Relaxed structures: Sc4AgCu

Films of Sc4AgCu with (110) faces were cut to different thicknesses. Each has the bulk's composition, and bare surfaces. The in-plane lattice was held at the bulk's, and all atoms relaxed.

Sc4AgCu (P4/mmm), spin-polarized, relaxed in r2SCAN+D3(BJ):
{"group": "P4/mmm", "cell": {"a": 3.309, "c": 11.041}, "sites": [["Ag", "1d", 0.5, 0.5, 0.5], ["Cu", "1a", 0, 0, 0], ["Sc", "2g", 0, 0, 0.3405], ["Sc", "2h", 0.5, 0.5, 0.1403]]}

The (110) surface of Sc4AgCu (P4/mmm), 4.6 Å film, spin-polarized, relaxed in r2SCAN:
12
Lattice="11.2377 0 0 0 4.6945 0 0 0 15.2871" pbc="T T F"
Ag 5.619 0 6.484
Sc 1.616 0 6.605
Sc 9.622 0 6.605
Sc 3.885 2.347 6.611
Sc 7.353 2.347 6.611
Cu 0 2.347 6.686
Cu 0 0 8.601
Sc 3.885 0 8.676
Sc 7.353 0 8.676
Sc 1.616 2.347 8.682
Sc 9.622 2.347 8.682
Ag 5.619 2.347 8.803

The (110) surface of Sc4AgCu (P4/mmm), 4.6 Å film, spin-polarized, relaxed in PBEsol:
12
Lattice="11.524 0 0 0 4.5719 0 0 0 15.2871" pbc="T T F"
Sc 1.643 0 6.602
Ag 5.762 0 6.614
Sc 9.881 0 6.602
Sc 3.939 2.286 6.608
Sc 7.585 2.286 6.608
Cu 0 2.286 6.739
Cu 0 0 8.548
Sc 3.939 0 8.68
Sc 7.585 0 8.68
Sc 1.643 2.286 8.685
Ag 5.762 2.286 8.673
Sc 9.881 2.286 8.685

The (110) surface of Sc4AgCu (P4/mmm), 4.6 Å film, spin-polarized, relaxed in r2SCAN+D3(BJ):
12
Lattice="11.0402 0 0 0 4.6791 0 0 0 15.2871" pbc="T T F"
Ag 5.52 0 6.444
Sc 1.595 0 6.595
Sc 9.446 0 6.595
Sc 3.823 2.34 6.607
Sc 7.217 2.34 6.607
Cu 0 2.34 6.677
Cu 0 0 8.61
Sc 3.823 0 8.681
Sc 7.217 0 8.681
Sc 1.595 2.34 8.692
Sc 9.446 2.34 8.692
Ag 5.52 2.34 8.843

The (110) surface of Sc4AgCu (P4/mmm), 6.9 Å film, spin-polarized, relaxed in r2SCAN:
18
Lattice="11.2377 0 0 0 4.6945 0 0 0 17.5742" pbc="T T F"
Ag 5.619 0 6.527
Sc 3.913 2.347 6.532
Sc 7.324 2.347 6.532
Sc 1.546 0 6.593
Sc 9.692 0 6.593
Cu 0 2.347 6.645
Cu 0 0 8.787
Sc 3.833 0 8.787
Sc 7.405 0 8.787
Sc 1.605 2.347 8.787
Ag 5.619 2.347 8.787
Sc 9.633 2.347 8.787
Cu 0 2.347 10.929
Sc 1.546 0 10.981
Ag 5.619 0 11.047
Sc 9.692 0 10.981
Sc 3.913 2.347 11.042
Sc 7.324 2.347 11.042

The (110) surface of Sc4AgCu (P4/mmm), 6.9 Å film, spin-polarized, relaxed in PBEsol:
18
Lattice="11.524 0 0 0 4.5719 0 0 0 17.5742" pbc="T T F"
Sc 1.567 0 6.622
Sc 9.957 0 6.622
Sc 4.005 2.286 6.597
Sc 7.519 2.286 6.597
Ag 5.762 0 6.704
Cu 0 2.286 6.722
Cu 0 0 8.787
Sc 3.783 0 8.787
Sc 7.741 0 8.787
Sc 1.705 2.286 8.787
Ag 5.762 2.286 8.787
Sc 9.819 2.286 8.787
Ag 5.762 0 10.87
Cu 0 2.286 10.852
Sc 1.567 0 10.953
Sc 9.957 0 10.953
Sc 4.005 2.286 10.977
Sc 7.519 2.286 10.977

The (110) surface of Sc4AgCu (P4/mmm), 6.9 Å film, spin-polarized, relaxed in r2SCAN+D3(BJ):
18
Lattice="11.0402 0 0 0 4.6791 0 0 0 17.5742" pbc="T T F"
Ag 5.52 0 6.502
Sc 3.841 2.34 6.513
Sc 7.199 2.34 6.513
Sc 1.525 0 6.58
Sc 9.515 0 6.58
Cu 0 2.34 6.631
Cu 0 0 8.787
Sc 3.77 0 8.787
Sc 7.27 0 8.787
Sc 1.584 2.34 8.787
Ag 5.52 2.34 8.787
Sc 9.456 2.34 8.787
Cu 0 2.34 10.944
Sc 1.525 0 10.994
Sc 9.515 0 10.994
Ag 5.52 0 11.072
Sc 3.841 2.34 11.061
Sc 7.199 2.34 11.061

The (110) surface of Sc4AgCu (P4/mmm), 9.1 Å film, spin-polarized, relaxed in r2SCAN:
24
Lattice="11.2377 0 0 0 4.6945 0 0 0 19.8613" pbc="T T F"
Sc 1.542 0 6.545
Ag 5.619 0 6.471
Sc 9.695 0 6.545
Sc 3.921 2.347 6.504
Sc 7.317 2.347 6.504
Cu 0 2.347 6.638
Cu 0 0 8.687
Sc 3.844 0 8.715
Sc 7.394 0 8.715
Sc 1.592 2.347 8.757
Ag 5.619 2.347 8.79
Sc 9.646 2.347 8.757
Sc 1.592 0 11.104
Ag 5.619 0 11.071
Sc 9.646 0 11.104
Sc 3.844 2.347 11.146
Sc 7.394 2.347 11.146
Cu 0 2.347 11.174
Cu 0 0 13.224
Sc 1.542 2.347 13.316
Sc 9.695 2.347 13.316
Sc 3.921 0 13.357
Sc 7.317 0 13.357
Ag 5.619 2.347 13.39

The (110) surface of Sc4AgCu (P4/mmm), 9.1 Å film, spin-polarized, relaxed in PBEsol:
24
Lattice="11.524 0 0 0 4.5719 0 0 0 19.8613" pbc="T T F"
Sc 1.577 0 6.601
Ag 5.762 0 6.628
Sc 9.947 0 6.601
Sc 4.009 2.286 6.591
Sc 7.515 2.286 6.591
Cu 0 2.286 6.7
Cu 0 0 8.707
Sc 3.885 0 8.742
Sc 7.639 0 8.742
Sc 1.634 2.286 8.758
Ag 5.762 2.286 8.821
Sc 9.89 2.286 8.758
Ag 5.762 0 11.041
Sc 1.634 0 11.103
Sc 9.89 0 11.103
Sc 3.885 2.286 11.119
Sc 7.639 2.286 11.119
Cu 0 2.286 11.154
Cu 0 0 13.161
Ag 5.762 2.286 13.234
Sc 4.009 0 13.27
Sc 7.515 0 13.27
Sc 1.577 2.286 13.26
Sc 9.947 2.286 13.26

The (110) surface of Sc4AgCu (P4/mmm), 9.1 Å film, spin-polarized, relaxed in r2SCAN+D3(BJ):
24
Lattice="11.0402 0 0 0 4.6791 0 0 0 19.8613" pbc="T T F"
Ag 5.52 0 6.443
Sc 1.524 0 6.538
Sc 9.516 0 6.538
Sc 3.845 2.34 6.49
Sc 7.195 2.34 6.49
Cu 0 2.34 6.625
Cu 0 0 8.698
Sc 3.772 0 8.706
Sc 7.269 0 8.706
Sc 1.579 2.34 8.753
Ag 5.52 2.34 8.795
Sc 9.462 2.34 8.753
Sc 1.579 0 11.108
Ag 5.52 0 11.066
Sc 9.462 0 11.108
Cu 0 2.34 11.163
Sc 3.772 2.34 11.155
Sc 7.269 2.34 11.155
Cu 0 0 13.237
Sc 1.524 2.34 13.323
Sc 9.516 2.34 13.323
Sc 3.845 0 13.371
Sc 7.195 0 13.371
Ag 5.52 2.34 13.419
